Relaxed structures from a DFT study of P on Se's site in GeSe (Pnma)

They can include metastable forms and reference structures, such as a clean host or a free molecule. Learned potentials proposed many of the starting structures, and made any amorphous part.

A periodic cell (Ge24PSe23, charge +1), relaxed in r2SCAN+rVV10:
48
Lattice="0 -3.7969 -9.0978 0 -11.3908 0 -10.9665 0 -4.5489" pbc="T T T"
Ge -9.658 -14.243 -13.062
Ge -9.661 -10.44 -13.085
Ge -9.657 -6.634 -13.081
Se -9.193 -12.333 -11.426
Se -9.226 -8.532 -11.429
Se -9.17 -4.738 -11.429
Ge -6.749 -8.472 -10.819
Ge -6.756 -12.376 -10.694
Ge -6.708 -4.553 -10.693
Ge -1.311 -12.413 -9.586
Ge -1.298 -8.609 -9.608
Ge -1.308 -4.806 -9.593
Se -7.124 -10.393 -9.15
Se -7.116 -6.574 -9.156
P -7.113 -2.787 -9.142
Se -3.782 -12.427 -8.99
Se -3.757 -8.636 -8.982
Se -3.773 -4.851 -8.999
Ge -9.478 -2.833 -8.676
Ge -9.612 -10.434 -8.607
Ge -9.606 -6.62 -8.614
Ge -4.287 -2.964 -7.384
Ge -4.155 -10.546 -7.322
Ge -4.154 -6.752 -7.323
Se -9.291 -12.345 -6.967
Se -9.284 -4.712 -6.969
Se -9.291 -8.524 -6.937
Se -1.687 -10.507 -6.68
Se -1.679 -6.701 -6.675
Se -1.752 -2.904 -6.685
Ge -6.83 -12.315 -6.294
Ge -6.826 -8.502 -6.272
Ge -6.827 -4.698 -6.292
Ge -1.354 -12.418 -5.01
Ge -1.344 -8.6 -5.004
Ge -1.334 -4.765 -5.024
Se -7.215 -10.42 -4.633
Se -7.21 -6.605 -4.629
Se -7.203 -2.822 -4.638
Se -3.843 -12.437 -4.451
Se -3.836 -8.646 -4.456
Se -3.821 -4.857 -4.433
Ge -4.209 -10.559 -2.793
Ge -4.194 -6.775 -2.776
Ge -4.19 -2.955 -2.774
Se -1.731 -10.508 -2.153
Se -1.711 -6.724 -2.159
Se -1.702 -2.912 -2.162

A periodic cell (Ge24PSe23, atomic moments summing to 0.7 μB), relaxed in r2SCAN+rVV10:
48
Lattice="0 -3.7969 -9.0978 0 -11.3908 0 -10.9665 0 -4.5489" pbc="T T T"
Se -9.15 -12.37 -11.433
Se -9.19 -8.554 -11.446
Se -9.131 -4.753 -11.436
Ge -6.722 -8.514 -10.79
Ge -6.7 -12.427 -10.655
Ge -6.655 -4.596 -10.656
Ge -1.315 -12.394 -9.6
Ge -1.308 -8.592 -9.61
Ge -1.326 -4.789 -9.603
Se -7.126 -10.416 -9.118
Se -7.117 -6.623 -9.116
P -7.127 -2.827 -9.077
Se -3.779 -12.422 -8.982
Se -3.765 -8.627 -8.975
Se -3.788 -4.835 -8.989
Ge -9.478 -2.852 -8.689
Ge -9.618 -10.44 -8.627
Ge -9.614 -6.644 -8.633
Ge -4.123 -10.54 -7.303
Ge -4.112 -6.742 -7.299
Ge -4.174 -2.948 -7.323
Se -9.35 -12.353 -6.975
Se -9.343 -4.739 -6.971
Se -9.335 -8.54 -6.936
Se -1.647 -10.492 -6.695
Se -1.629 -6.694 -6.699
Se -1.664 -2.896 -6.704
Ge -6.878 -12.349 -6.418
Ge -6.853 -8.524 -6.352
Ge -6.88 -4.699 -6.404
Ge -1.334 -12.396 -5.011
Ge -1.342 -8.588 -5.01
Ge -1.307 -4.772 -5.026
Se -7.165 -10.449 -4.708
Se -7.162 -6.622 -4.695
Se -7.155 -2.835 -4.716
Se -3.822 -12.414 -4.466
Se -3.829 -8.611 -4.469
Se -3.793 -4.823 -4.461
Ge -9.59 -10.47 -3.984
Ge -9.58 -6.682 -3.999
Ge -9.584 -2.852 -3.993
Ge -4.203 -10.525 -2.805
Ge -4.183 -6.725 -2.788
Ge -4.184 -2.929 -2.795
Se -1.713 -10.492 -2.17
Se -1.694 -6.704 -2.173
Se -1.701 -2.896 -2.173

A periodic cell (Ge24PSe23, atomic moments summing to 0.7 μB), relaxed in r2SCAN+rVV10:
48
Lattice="0 -3.7969 -9.0978 0 -11.3908 0 -10.9665 0 -4.5489" pbc="T T T"
Se -9.202 -12.324 -11.474
Se -9.242 -8.517 -11.471
Se -9.197 -4.708 -11.469
Ge -6.783 -8.469 -10.79
Ge -6.77 -12.388 -10.666
Ge -6.737 -4.555 -10.668
Ge -1.321 -12.384 -9.607
Ge -1.311 -8.579 -9.609
Ge -1.331 -4.783 -9.61
Se -7.187 -10.378 -9.129
Se -7.193 -6.585 -9.127
P -7.25 -2.792 -9.106
Se -3.795 -12.419 -9.006
Se -3.782 -8.628 -9.003
Se -3.801 -4.81 -9.002
Ge -9.674 -10.404 -8.6
Ge -9.679 -6.61 -8.603
Ge -9.579 -2.805 -8.616
Ge -4.142 -10.528 -7.329
Ge -4.122 -6.728 -7.332
Ge -4.13 -2.922 -7.31
Se -9.379 -12.312 -6.931
Se -9.344 -8.506 -6.922
Se -9.381 -4.699 -6.938
Se -1.664 -10.483 -6.729
Se -1.638 -6.675 -6.729
Se -1.643 -2.888 -6.743
Ge -6.897 -12.301 -6.411
Ge -6.848 -8.473 -6.356
Ge -6.908 -4.625 -6.438
Ge -1.305 -12.386 -5.051
Ge -1.323 -8.578 -5.057
Ge -1.289 -4.764 -5.053
Se -7.164 -10.401 -4.707
Se -7.158 -6.553 -4.722
Se -7.182 -2.788 -4.726
Se -3.782 -12.408 -4.474
Se -3.802 -8.609 -4.481
Se -3.765 -4.819 -4.478
Ge -9.608 -10.426 -4.032
Ge -9.584 -6.642 -4.047
Ge -9.624 -2.814 -4.018
Ge -4.169 -10.522 -2.812
Ge -4.154 -6.728 -2.809
Ge -4.163 -2.931 -2.819
Se -1.684 -10.487 -2.186
Se -1.679 -6.689 -2.182
Se -1.698 -2.889 -2.18

A periodic cell (Ge24PSe23, charge +1), relaxed in HSE06:
48
Lattice="0 -3.7969 -9.0978 0 -11.3908 0 -10.9665 0 -4.5489" pbc="T T T"
Se -9.366 -12.259 -11.65
Se -9.261 -8.545 -11.571
Se -8.895 -4.347 -11.194
Ge -6.96 -12.409 -10.96
Ge -6.816 -8.566 -10.777
Ge -6.19 -4.805 -10.442
P -7.711 -3.042 -9.693
Ge -1.429 -12.345 -9.563
Ge -1.399 -8.56 -9.566
Ge -1.421 -4.752 -9.582
Se -7.273 -10.517 -9.195
Se -3.873 -12.386 -8.975
Se -3.83 -8.58 -8.975
Se -7.14 -6.704 -9.015
Se -3.888 -4.76 -8.86
Ge -9.711 -10.443 -8.559
Ge -9.658 -6.62 -8.52
Ge -9.819 -2.828 -8.47
Ge -4.15 -10.482 -7.3
Ge -4.09 -6.751 -7.217
Ge -4.098 -2.816 -7.192
Se -9.345 -12.315 -6.865
Se -9.345 -8.525 -6.887
Se -1.658 -10.454 -6.781
Se -1.584 -6.65 -6.774
Se -9.358 -4.663 -6.777
Se -1.613 -2.858 -6.752
Ge -6.821 -8.474 -6.415
Ge -6.863 -12.258 -6.335
Ge -6.837 -4.646 -6.33
Ge -1.284 -12.331 -5.087
Ge -1.271 -8.552 -5.119
Ge -1.29 -4.74 -5.066
Se -7.085 -10.351 -4.675
Se -7.08 -6.576 -4.698
Se -7.085 -2.771 -4.603
Se -3.762 -12.387 -4.53
Se -3.742 -8.577 -4.516
Se -3.764 -4.784 -4.528
Ge -9.576 -6.617 -4.242
Ge -9.522 -3.042 -4.248
Ge -9.529 -10.457 -4.052
Ge -4.144 -10.488 -2.879
Ge -4.159 -6.692 -2.853
Ge -4.183 -2.908 -2.891
Se -1.727 -10.467 -2.151
Se -1.717 -6.657 -2.156
Se -1.764 -2.854 -2.122

A periodic cell (Ge24PSe23, net moment 1 μB), relaxed in HSE06:
48
Lattice="0 -3.7969 -9.0978 0 -11.3908 0 -10.9665 0 -4.5489" pbc="T T T"
Se -9.149 -12.322 -11.458
Se -9.193 -8.517 -11.466
Se -9.144 -4.708 -11.45
Ge -6.751 -8.485 -10.749
Ge -6.726 -12.397 -10.635
Ge -6.701 -4.576 -10.636
Ge -1.348 -12.381 -9.628
Ge -1.346 -8.581 -9.634
Ge -1.356 -4.777 -9.633
Se -7.166 -10.395 -9.097
Se -7.173 -6.59 -9.093
P -7.219 -2.802 -9.078
Se -3.802 -12.415 -8.994
Se -3.791 -8.615 -8.99
Se -3.806 -4.811 -8.996
Ge -9.649 -10.399 -8.624
Ge -9.658 -6.613 -8.623
Ge -9.551 -2.802 -8.638
Ge -4.124 -10.525 -7.314
Ge -4.106 -6.723 -7.31
Ge -4.128 -2.927 -7.308
Se -9.38 -12.306 -6.957
Se -9.384 -4.692 -6.961
Se -9.356 -8.502 -6.935
Se -1.656 -10.48 -6.716
Se -1.632 -6.676 -6.714
Se -1.649 -2.88 -6.724
Ge -6.918 -4.621 -6.456
Ge -6.904 -12.298 -6.434
Ge -6.867 -8.468 -6.379
Ge -1.338 -12.379 -5.031
Ge -1.351 -8.576 -5.034
Ge -1.316 -4.759 -5.039
Se -7.157 -10.402 -4.729
Se -7.154 -6.551 -4.738
Se -7.171 -2.784 -4.742
Se -3.815 -12.402 -4.505
Se -3.83 -8.595 -4.508
Se -3.79 -4.804 -4.503
Ge -9.573 -10.424 -4.005
Ge -9.559 -6.643 -4.028
Ge -9.589 -2.808 -4
Ge -4.207 -10.51 -2.845
Ge -4.199 -6.711 -2.835
Ge -4.204 -2.916 -2.841
Se -1.732 -10.48 -2.199
Se -1.726 -6.692 -2.196
Se -1.743 -2.885 -2.192

A periodic cell (Ge24PSe23, charge -1), relaxed in HSE06:
48
Lattice="0 -3.7969 -9.0978 0 -11.3908 0 -10.9665 0 -4.5489" pbc="T T T"
Ge -9.621 -14.221 -13.086
Se -9.245 -8.528 -11.461
Se -9.219 -12.315 -11.444
Se -9.198 -4.711 -11.437
Ge -6.726 -12.35 -10.77
Ge -6.78 -8.488 -10.8
Ge -6.706 -4.644 -10.768
Ge -1.301 -8.553 -9.585
Ge -1.385 -12.39 -9.532
Ge -1.422 -4.744 -9.524
P -7.007 -2.814 -9.193
Se -3.899 -12.312 -9.126
Se -7.127 -10.399 -9.134
Se -7.138 -6.604 -9.127
Se -3.929 -4.852 -9.116
Se -3.774 -8.585 -9.024
Ge -9.362 -2.819 -8.662
Ge -9.589 -10.425 -8.587
Ge -9.615 -6.619 -8.598
Ge -4.899 -2.892 -7.727
Ge -4.129 -10.503 -7.366
Ge -4.119 -6.69 -7.359
Se -9.247 -12.339 -6.931
Se -9.271 -8.514 -6.909
Se -9.279 -4.691 -6.946
Se -1.662 -10.49 -6.759
Se -1.649 -6.644 -6.756
Se -1.808 -2.864 -6.747
Ge -6.821 -12.278 -6.286
Ge -6.802 -8.492 -6.306
Ge -6.858 -4.69 -6.295
Ge -1.279 -12.444 -5.122
Ge -1.318 -8.565 -5.103
Ge -1.276 -4.665 -5.125
Se -7.138 -10.393 -4.619
Se -7.111 -6.593 -4.624
Se -7.145 -2.806 -4.628
Se -3.752 -12.388 -4.462
Se -3.759 -8.581 -4.467
Se -3.735 -4.801 -4.47
Ge -9.572 -6.649 -4.029
Ge -9.596 -2.804 -4.008
Ge -4.109 -10.512 -2.818
Ge -4.059 -6.688 -2.772
Ge -4.114 -2.91 -2.804
Se -1.661 -10.476 -2.131
Se -1.585 -6.682 -2.139
Se -1.654 -2.855 -2.138

A periodic cell (Ge24PSe23, net moment 1 μB), relaxed in HSE06:
48
Lattice="0 -3.7969 -9.0978 0 -11.3908 0 -10.9665 0 -4.5489" pbc="T T T"
Se -9.278 -8.525 -11.466
Se -9.237 -12.328 -11.45
Se -9.228 -4.714 -11.45
Ge -6.803 -8.471 -10.864
Ge -6.748 -12.316 -10.824
Ge -6.736 -4.638 -10.828
Ge -1.384 -12.41 -9.476
Ge -1.329 -8.571 -9.544
Ge -1.431 -4.757 -9.475
P -7.001 -2.797 -9.257
Se -7.131 -10.385 -9.194
Se -7.149 -6.592 -9.192
Se -3.903 -12.338 -9.107
Se -3.94 -4.862 -9.115
Se -3.807 -8.599 -9.013
Ge -9.344 -2.812 -8.656
Ge -9.575 -10.434 -8.577
Ge -9.605 -6.628 -8.585
Ge -4.956 -2.904 -7.763
Ge -4.199 -10.516 -7.373
Ge -4.207 -6.696 -7.37
Se -9.235 -4.698 -6.953
Se -9.188 -12.334 -6.931
Se -9.229 -8.525 -6.907
Se -1.714 -10.483 -6.766
Se -1.715 -6.645 -6.777
Se -1.897 -2.864 -6.75
Ge -6.762 -8.496 -6.274
Ge -6.816 -4.71 -6.275
Ge -6.762 -12.294 -6.246
Ge -1.269 -12.436 -5.157
Ge -1.269 -4.672 -5.17
Ge -1.283 -8.552 -5.135
Se -7.128 -10.398 -4.6
Se -7.145 -6.597 -4.616
Se -7.147 -2.821 -4.615
Se -3.714 -12.398 -4.412
Se -3.709 -8.597 -4.429
Se -3.706 -4.802 -4.428
Ge -9.611 -10.43 -4.014
Ge -9.612 -6.649 -4.027
Ge -9.612 -2.81 -4.032
Ge -4.079 -10.519 -2.782
Ge -4.058 -6.707 -2.764
Ge -4.089 -2.92 -2.767
Se -1.655 -10.48 -2.088
Se -1.615 -6.703 -2.095
Se -1.647 -2.867 -2.099

A periodic cell (Ge24PSe23, charge +1), relaxed in DD-RSH-CAM:
48
Lattice="0 -3.7969 -9.0978 0 -11.3908 0 -10.9665 0 -4.5489" pbc="T T T"
Se -9.364 -12.261 -11.649
Se -9.262 -8.544 -11.57
Se -8.892 -4.356 -11.194
Ge -6.952 -12.41 -10.958
Ge -6.808 -8.566 -10.776
Ge -6.174 -4.805 -10.442
P -7.71 -3.046 -9.69
Ge -1.423 -12.344 -9.561
Ge -1.388 -8.56 -9.565
Ge -1.408 -4.751 -9.578
Se -7.275 -10.516 -9.191
Se -3.877 -12.387 -8.98
Se -3.826 -8.581 -8.976
Se -7.145 -6.704 -9.014
Se -3.885 -4.759 -8.857
Ge -9.724 -10.443 -8.557
Ge -9.674 -6.62 -8.522
Ge -9.831 -2.829 -8.474
Ge -4.161 -10.483 -7.299
Ge -4.094 -6.753 -7.21
Ge -4.106 -2.815 -7.188
Se -9.352 -12.318 -6.861
Se -9.35 -8.524 -6.882
Se -1.658 -10.453 -6.786
Se -1.576 -6.649 -6.779
Se -9.361 -4.66 -6.774
Se -1.609 -2.858 -6.756
Ge -6.814 -8.472 -6.417
Ge -6.858 -12.258 -6.336
Ge -6.829 -4.64 -6.33
Ge -1.271 -12.331 -5.087
Ge -1.255 -8.551 -5.12
Ge -1.275 -4.738 -5.064
Se -7.082 -10.35 -4.671
Se -7.079 -6.574 -4.696
Se -7.087 -2.768 -4.598
Se -3.761 -12.389 -4.535
Se -3.737 -8.578 -4.521
Se -3.76 -4.784 -4.532
Ge -9.584 -6.616 -4.243
Ge -9.537 -3.034 -4.248
Ge -9.536 -10.463 -4.053
Ge -4.153 -10.49 -2.881
Ge -4.17 -6.694 -2.855
Ge -4.199 -2.909 -2.893
Se -1.728 -10.468 -2.151
Se -1.718 -6.657 -2.16
Se -1.77 -2.852 -2.121

A periodic cell (Ge24PSe23, net moment 1 μB), relaxed in DD-RSH-CAM:
48
Lattice="0 -3.7969 -9.0978 0 -11.3908 0 -10.9665 0 -4.5489" pbc="T T T"
Se -9.144 -12.32 -11.457
Se -9.19 -8.518 -11.464
Se -9.142 -4.713 -11.452
Ge -6.738 -8.483 -10.75
Ge -6.715 -12.396 -10.629
Ge -6.691 -4.571 -10.631
Ge -1.336 -12.381 -9.628
Ge -1.333 -8.581 -9.635
Ge -1.343 -4.777 -9.634
Se -7.168 -10.392 -9.093
Se -7.173 -6.589 -9.091
P -7.215 -2.8 -9.066
Se -3.8 -12.416 -8.996
Se -3.788 -8.616 -8.994
Se -3.803 -4.812 -8.998
Ge -9.565 -2.804 -8.65
Ge -9.662 -10.401 -8.623
Ge -9.669 -6.612 -8.622
Ge -4.133 -10.526 -7.314
Ge -4.116 -6.726 -7.309
Ge -4.136 -2.929 -7.306
Se -9.377 -12.308 -6.956
Se -9.38 -4.692 -6.958
Se -9.357 -8.503 -6.931
Se -1.656 -10.479 -6.718
Se -1.631 -6.676 -6.717
Se -1.648 -2.879 -6.726
Ge -6.904 -4.621 -6.459
Ge -6.893 -12.297 -6.435
Ge -6.859 -8.466 -6.379
Ge -1.326 -12.378 -5.029
Ge -1.34 -8.575 -5.034
Ge -1.304 -4.759 -5.037
Se -7.16 -10.401 -4.727
Se -7.157 -6.551 -4.736
Se -7.174 -2.784 -4.741
Se -3.816 -12.402 -4.509
Se -3.831 -8.597 -4.511
Se -3.79 -4.805 -4.506
Ge -9.584 -10.424 -4.004
Ge -9.571 -6.642 -4.031
Ge -9.602 -2.811 -4.004
Ge -4.223 -10.512 -2.846
Ge -4.214 -6.714 -2.836
Ge -4.219 -2.917 -2.842
Se -1.737 -10.479 -2.2
Se -1.731 -6.692 -2.198
Se -1.746 -2.884 -2.195

A periodic cell (Ge24PSe23, charge -1), relaxed in DD-RSH-CAM:
48
Lattice="0 -3.7969 -9.0978 0 -11.3908 0 -10.9665 0 -4.5489" pbc="T T T"
Ge -9.632 -14.221 -13.088
Se -9.246 -8.529 -11.459
Se -9.221 -12.315 -11.442
Se -9.198 -4.713 -11.435
Ge -6.718 -12.347 -10.77
Ge -6.771 -8.487 -10.802
Ge -6.696 -4.645 -10.768
Ge -1.291 -8.553 -9.584
Ge -1.372 -12.389 -9.53
Ge -1.41 -4.744 -9.522
P -7.012 -2.813 -9.191
Se -3.896 -12.315 -9.128
Se -7.128 -10.398 -9.131
Se -7.141 -6.605 -9.124
Se -3.926 -4.85 -9.117
Se -3.772 -8.585 -9.025
Ge -9.377 -2.819 -8.665
Ge -9.601 -10.425 -8.59
Ge -9.627 -6.619 -8.6
Ge -4.907 -2.893 -7.723
Ge -4.138 -10.505 -7.366
Ge -4.128 -6.69 -7.358
Se -9.247 -12.339 -6.93
Se -9.271 -8.515 -6.908
Se -9.281 -4.691 -6.945
Se -1.661 -10.488 -6.761
Se -1.646 -6.644 -6.758
Se -1.804 -2.863 -6.751
Ge -6.812 -12.278 -6.287
Ge -6.792 -8.491 -6.308
Ge -6.851 -4.689 -6.295
Ge -1.269 -12.442 -5.122
Ge -1.306 -8.564 -5.1
Ge -1.267 -4.666 -5.124
Se -7.138 -10.392 -4.616
Se -7.112 -6.592 -4.62
Se -7.145 -2.806 -4.623
Se -3.751 -12.389 -4.466
Se -3.757 -8.582 -4.471
Se -3.736 -4.803 -4.473
Ge -9.583 -6.649 -4.032
Ge -9.606 -2.805 -4.01
Ge -4.118 -10.513 -2.818
Ge -4.067 -6.691 -2.77
Ge -4.123 -2.91 -2.802
Se -1.661 -10.475 -2.131
Se -1.582 -6.682 -2.142
Se -1.653 -2.855 -2.141

A periodic cell (Ge24PSe23, net moment 1 μB), relaxed in DD-RSH-CAM:
48
Lattice="0 -3.7969 -9.0978 0 -11.3908 0 -10.9665 0 -4.5489" pbc="T T T"
Se -9.281 -8.526 -11.465
Se -9.242 -12.326 -11.446
Se -9.23 -4.716 -11.448
Ge -6.795 -8.469 -10.865
Ge -6.743 -12.312 -10.827
Ge -6.728 -4.636 -10.83
Ge -1.372 -12.41 -9.474
Ge -1.317 -8.571 -9.544
Ge -1.421 -4.757 -9.474
P -7.008 -2.794 -9.258
Se -7.135 -10.383 -9.192
Se -7.153 -6.59 -9.191
Se -3.902 -12.339 -9.108
Se -3.94 -4.862 -9.116
Se -3.806 -8.6 -9.017
Ge -9.361 -2.813 -8.658
Ge -9.588 -10.434 -8.576
Ge -9.619 -6.628 -8.584
Ge -4.962 -2.904 -7.758
Ge -4.209 -10.516 -7.374
Ge -4.217 -6.698 -7.369
Se -9.234 -4.696 -6.951
Se -9.186 -12.336 -6.93
Se -9.229 -8.525 -6.904
Se -1.713 -10.483 -6.769
Se -1.713 -6.643 -6.78
Se -1.889 -2.864 -6.755
Ge -6.751 -8.495 -6.272
Ge -6.806 -4.711 -6.27
Ge -6.75 -12.293 -6.243
Ge -1.255 -12.434 -5.157
Ge -1.257 -4.672 -5.168
Ge -1.268 -8.552 -5.137
Se -7.127 -10.396 -4.595
Se -7.148 -6.597 -4.609
Se -7.148 -2.821 -4.61
Se -3.711 -12.4 -4.418
Se -3.704 -8.598 -4.432
Se -3.706 -4.805 -4.432
Ge -9.623 -10.43 -4.014
Ge -9.628 -6.649 -4.028
Ge -9.626 -2.811 -4.034
Ge -4.085 -10.521 -2.784
Ge -4.065 -6.709 -2.763
Ge -4.097 -2.921 -2.767
Se -1.651 -10.481 -2.091
Se -1.611 -6.703 -2.097
Se -1.644 -2.867 -2.102
